Trigonal Zn5Sn from first principles

This crystal was modelled from Au5Sn (R32) by replacing Au by Zn.

Structure relaxed by PBE in the program VASP. Relaxed separately: the machine-learned potential PET-MAD-S 1.6.

Computing times, on virtual CPUs of a shared server
Method | k-points | One run
PBE (VASP) | 9×9×9 | 4.9 min on 2 CPUs
PET-MAD-S 1.6 | n/a | under 1 s on 1 CPU
One run is the wall time to compute the 6-atom cell from scratch, at fixed geometry with those k-points, plus any analysis of its bands, orbitals and charges, which differs between methods.

The cell's proportions changed by 39% as it relaxed. A machine-learned potential finds that this structure, once disturbed, distorts and gains at least 14 meV per atom. The density of states is a broadened average over interpolated bands, and can be 20% or more from the value at the Fermi level itself.

Property | Method and value
Formation energy (eV/atom) | PBE gives 0.089, PET-MAD-S 1.6 gives 0.078
Volume per atom (Å³) | PBE gives 18.70, PET-MAD-S 1.6 gives 17.71
Density of states at E_F (states/eV per atom) | PBE gives 0.26

It has no band gap in PBE, and the states at the Fermi level are mainly Zn s and Zn p.

At 0 K, PET-MAD-S 1.6 finds a vibration that is very soft or unstable. In PBE it is unstable against its elements.

The crystal is trigonal (R32). Its primitive cell in extended XYZ format, in Å:
6
Lattice="1.3349 6.0586 -2.3122 -2.6699 6.0586 0 1.3349 6.0586 2.3122" pbc="T T T"
Sn 0 0 0
Zn 0 12.924 0
Zn 1.314 9.088 0.758
Zn 0 9.088 -1.517
Zn -1.314 9.088 0.758
Zn 0 5.252 0